Relaxed structures: MoFeIr2B2

Biaxial strain was applied to MoFeIr2B2 in the (010) plane. Positive strain is tensile. Indices refer to the conventional cell of the ordered crystal (Pmn21). The atoms and the rest of the lattice relaxed, so that the only stress is the imposed one.

MoFeIr2B2 (Pmn21), -2% biaxial strain in the (010) plane, spin-polarized, relaxed in PBEsol (GPAW):
{"group": "Pmn2_1", "cell": {"a": 3.269, "b": 6.257, "c": 6.525}, "sites": [["B", "2a", 0, 0.0378, 0.858], ["B", "2a", 0, 0.5136, 0.6348], ["Fe", "2a", 0, 0.765, 0.1619], ["Ir", "2a", 0, 0.3978, 0.9469], ["Ir", "2a", 0, 0.9263, 0.5547], ["Mo", "2a", 0, 0.2779, 0.3437]]}

MoFeIr2B2 (Pmn21), -1% biaxial strain in the (010) plane, spin-polarized, relaxed in PBEsol (GPAW):
{"group": "Pmn2_1", "cell": {"a": 3.302, "b": 6.171, "c": 6.592}, "sites": [["B", "2a", 0, 0.0357, 0.8602], ["B", "2a", 0, 0.5165, 0.633], ["Fe", "2a", 0, 0.7656, 0.1627], ["Ir", "2a", 0, 0.3974, 0.9448], ["Ir", "2a", 0, 0.9247, 0.5568], ["Mo", "2a", 0, 0.2767, 0.3424]]}

MoFeIr2B2 (Pmn21), +1% biaxial strain in the (010) plane, spin-polarized, relaxed in PBEsol (GPAW):
{"group": "Pmn2_1", "cell": {"a": 3.369, "b": 6.008, "c": 6.725}, "sites": [["B", "2a", 0, 0.0327, 0.8638], ["B", "2a", 0, 0.521, 0.6299], ["Fe", "2a", 0, 0.7671, 0.1646], ["Ir", "2a", 0, 0.3969, 0.9408], ["Ir", "2a", 0, 0.9215, 0.5613], ["Mo", "2a", 0, 0.274, 0.3396]]}

MoFeIr2B2 (Pmn21), +2% biaxial strain in the (010) plane, spin-polarized, relaxed in PBEsol (GPAW):
{"group": "Pmn2_1", "cell": {"a": 3.402, "b": 5.932, "c": 6.791}, "sites": [["B", "2a", 0, 0.0312, 0.8652], ["B", "2a", 0, 0.5222, 0.6284], ["Fe", "2a", 0, 0.7674, 0.1659], ["Ir", "2a", 0, 0.3965, 0.939], ["Ir", "2a", 0, 0.9203, 0.5635], ["Mo", "2a", 0, 0.2728, 0.3381]]}

MoFeIr2B2 (Pmn21), +2% biaxial strain in the (010) plane, other dimensions held, spin-polarized, relaxed in PBEsol (GPAW):
{"group": "Pmn2_1", "cell": {"a": 3.402, "b": 6.088, "c": 6.791}, "sites": [["B", "2a", 0, 0.0345, 0.8634], ["B", "2a", 0, 0.5239, 0.6297], ["Fe", "2a", 0, 0.7673, 0.1643], ["Ir", "2a", 0, 0.397, 0.9418], ["Ir", "2a", 0, 0.9225, 0.5607], ["Mo", "2a", 0, 0.2746, 0.3401]]}
